Computed properties of Pb3ZnSSe3 (Amm2)

Pb3ZnSSe3 was built from Pb3ZnSTe3 (Amm2; itself made from PbTe by substitution) by replacing Te by Se.

The geometry is from PBEsol (VASP, 450 eV cutoff) under symmetry constraints. Values from the hybrid HSE06 (VASP), the machine-learned potential PET-OMAD-S and r2SCAN (GPAW) follow a separate relaxation.

Computing times, on virtual CPUs of a shared Intel Xeon server
Method | k-points | One run
PBEsol (VASP) | 6×4×4 | not given
r2SCAN (GPAW) | 6×4×4 | 3.3 min on 6 CPUs
HSE12 (VASP) | 4×2×2 | not given
HSE06 (VASP) | 4×2×2 | not given
PET-OMAD-S | n/a | under 1 s on 1 CPU
One run is the wall time to compute the 8-atom cell from scratch, at fixed geometry with those k-points, plus any analysis of its bands, orbitals and charges, which differs between methods. Semilocal runs correct the energies, forces and stresses of HSE12 (VASP) and HSE06 (VASP) for a coarse k-mesh, and a single run's time leaves them out.

Spin-orbit coupling is left out of the properties listed below, though the crystal holds Pb. The formation energy's elemental references include the S8 molecule. The HSE06 k-mesh is coarse, which can put its gap about 0.05 eV off.

The crystal is orthorhombic, Amm2 (No. 38), with a = 4.204 Å, b = 11.409 Å, c = 8.926 Å. Its sites are S 2b (1/2, 0, 0.449); Zn 2a (0, 0, 0.824); Se 4d (0, 0.2849, 0.241), 2b (1/2, 0, 0.976); Pb 4e (1/2, 0.2620, 0.009), 2a (0, 0, 0.251). Zn has 4 Se at 2.50 to 2.56 Å.

Property | Method and value
Band gap (eV) | PBEsol gives 0.24, HSE06 gives 0.99, r2SCAN gives 0.75
Formation energy (eV/atom) | PBEsol gives −0.475, HSE06 gives −0.565, PET-OMAD-S gives −0.479
Volume per atom (Å³) | PBEsol gives 26.75, HSE06 gives 28.07, PET-OMAD-S gives 26.95, r2SCAN gives 27.97
Bulk modulus (GPa) | PBEsol gives 41, PET-OMAD-S gives 38
Harmonic-mean electron mass (m_e) | HSE06 gives 0.236
Harmonic-mean hole mass (m_e) | HSE06 gives 0.37
Shear modulus (GPa) | PBEsol gives 18, PET-OMAD-S gives 15

The PBEsol gap is so narrow that the bands may be crossed or inverted. GAM in the program VASP disagrees on the volume per atom, giving 31.95 Å³.

At 0 K, PBEsol finds no imaginary vibration at the zone centre, though r2SCAN finds a vibration that is very soft or unstable.